Trigonal Zr3CO from first principles

Zr3CO was built from Zr3NO (R-3) by replacing N by C.

VASP relaxed the cell in r2SCAN, with PBE PAW potentials (C, O, Zr_sv), a 520 eV cutoff, Gaussian smearing of 0.1 eV. A copy was also relaxed with PBEsol (VASP) and the machine-learned potential SevenNet-0.

Computing times, on virtual CPUs of a shared AMD EPYC server
Method | k-points | One run
r2SCAN (VASP) | 7×7×7 | 4.7 min on 2 CPUs
PBEsol (VASP) | 7×7×7 | 4.5 min on 1 CPU
MS0 (VASP) | 7×7×7 | 2.5 min on 6 CPUs
SevenNet-0 | n/a | under 1 s on 1 CPU
One run is the wall time to compute the 10-atom cell from scratch, at fixed geometry with those k-points, plus any analysis of its bands, orbitals and charges, which differs between methods.

The formation energy's elemental references include diamond-cubic C. The density of states is a broadened average over interpolated bands, and can be 20% or more from the value at the Fermi level itself.

The crystal is trigonal (R-3). Its primitive cell in fractional coordinates:
a, b, c = 6.235, 6.235, 6.235 Å; α, β, γ = 54.42°, 54.42°, 54.42°
C 0.8381 0.8381 0.8381
C 0.1619 0.1619 0.1619
O 0.6615 0.6615 0.6615
O 0.3385 0.3385 0.3385
Zr 0.9213 0.2476 0.5749
Zr 0.0787 0.7524 0.4251
Zr 0.2476 0.5749 0.9213
Zr 0.7524 0.4251 0.0787
Zr 0.5749 0.9213 0.2476
Zr 0.4251 0.0787 0.7524

At 0 K, SevenNet-0 finds no imaginary vibration in a supercell of 80 atoms.

Method | Formation energy (eV/atom) | Volume per atom (Å³) | Bulk modulus (GPa) | Density of states at E_F (states/eV per atom)
r2SCAN | −1.605 | 14.91 | n/a | 0.41
PBEsol | −1.531 | 14.53 | n/a | 0.43
SevenNet-0 | −1.388 | 15.14 | 152 | n/a

It has no band gap in r2SCAN, and the states at the Fermi level are mainly Zr d.